Relaxed structures: CsPbI3

In CsPbI3, a fraction x of the Cs atoms was replaced by Rb. Every composition used one cell of 20 atoms with 4 of these sites, and the atoms and the lattice relaxed.

Cs3RbPb4I12 (Pm), relaxed in r2SCAN:
{"group": "Pm", "cell": {"a": 10.64, "b": 4.836, "c": 17.883, "beta": 90.06}, "sites": [["Cs", "1a", 0.0795, 0, 0.8256], ["Cs", "1b", 0.4192, 0.5, 0.3284], ["Cs", "1b", 0.9167, 0.5, 0.1717], ["I", "1a", 0.2017, 0, 0.2128], ["I", "1a", 0.3425, 0, 0.4983], ["I", "1a", 0.469, 0, 0.8865], ["I", "1a", 0.702, 0, 0.2896], ["I", "1a", 0.8366, 0, 0.9991], ["I", "1a", 0.9774, 0, 0.6132], ["I", "1b", 0.0267, 0.5, 0.3897], ["I", "1b", 0.1626, 0.5, 0.9966], ["I", "1b", 0.3071, 0.5, 0.7125], ["I", "1b", 0.5295, 0.5, 0.111], ["I", "1b", 0.6646, 0.5, 0.5103], ["I", "1b", 0.7871, 0.5, 0.7809], ["Pb", "1a", 0.3377, 0, 0.06], ["Pb", "1a", 0.8368, 0, 0.4434], ["Pb", "1b", 0.1674, 0.5, 0.5606], ["Pb", "1b", 0.66, 0.5, 0.9364], ["Rb", "1a", 0.5761, 0, 0.6734]]}

CsRbPb2I6 (Pmn21), relaxed in r2SCAN:
{"group": "Pmn2_1", "cell": {"a": 4.828, "b": 10.584, "c": 17.771}, "sites": [["Cs", "2a", 0, 0.3297, 0.6737], ["I", "2a", 0, 0.0861, 0.4928], ["I", "2a", 0, 0.2253, 0.8874], ["I", "2a", 0, 0.4413, 0.2874], ["I", "2a", 0, 0.5927, 0.003], ["I", "2a", 0, 0.7209, 0.6123], ["I", "2a", 0, 0.9607, 0.2169], ["Pb", "2a", 0, 0.0883, 0.0597], ["Pb", "2a", 0, 0.5829, 0.4398], ["Rb", "2a", 0, 0.8291, 0.8269]]}

CsRb3Pb4I12 (Pm), relaxed in r2SCAN:
{"group": "Pm", "cell": {"a": 10.584, "b": 4.813, "c": 17.62, "beta": 90.05}, "sites": [["Cs", "1b", 0.0811, 0.5, 0.1731], ["I", "1a", 0.0218, 0, 0.6142], ["I", "1a", 0.1565, 0, 0.9995], ["I", "1a", 0.3097, 0, 0.2901], ["I", "1a", 0.526, 0, 0.8851], ["I", "1a", 0.6586, 0, 0.4916], ["I", "1a", 0.7904, 0, 0.2174], ["I", "1b", 0.202, 0.5, 0.7805], ["I", "1b", 0.341, 0.5, 0.5131], ["I", "1b", 0.4699, 0.5, 0.1122], ["I", "1b", 0.7014, 0.5, 0.7163], ["I", "1b", 0.8358, 0.5, 0.9915], ["I", "1b", 0.9787, 0.5, 0.3886], ["Pb", "1a", 0.1688, 0, 0.4444], ["Pb", "1a", 0.6613, 0, 0.0594], ["Pb", "1b", 0.3346, 0.5, 0.9367], ["Pb", "1b", 0.833, 0.5, 0.5592], ["Rb", "1a", 0.4272, 0, 0.6753], ["Rb", "1a", 0.9237, 0, 0.8246], ["Rb", "1b", 0.5784, 0.5, 0.3272]]}

RbPbI3 (Pnma), relaxed in PBEsol:
{"group": "Pnma", "cell": {"a": 10.29, "b": 4.728, "c": 17.222}, "sites": [["I", "4c", 0.0279, 0.75, 0.3852], ["I", "4c", 0.1555, 0.75, 0.9926], ["I", "4c", 0.1987, 0.25, 0.2187], ["Pb", "4c", 0.1655, 0.75, 0.5593], ["Rb", "4c", 0.0771, 0.25, 0.8254]]}

RbPbI3 (Pnma), relaxed in r2SCAN:
{"group": "Pnma", "cell": {"a": 10.565, "b": 4.803, "c": 17.473}, "sites": [["I", "4c", 0.0227, 0.75, 0.3862], ["I", "4c", 0.1585, 0.75, 0.9901], ["I", "4c", 0.1999, 0.25, 0.2167], ["Pb", "4c", 0.1671, 0.75, 0.5587], ["Rb", "4c", 0.0754, 0.25, 0.825]]}
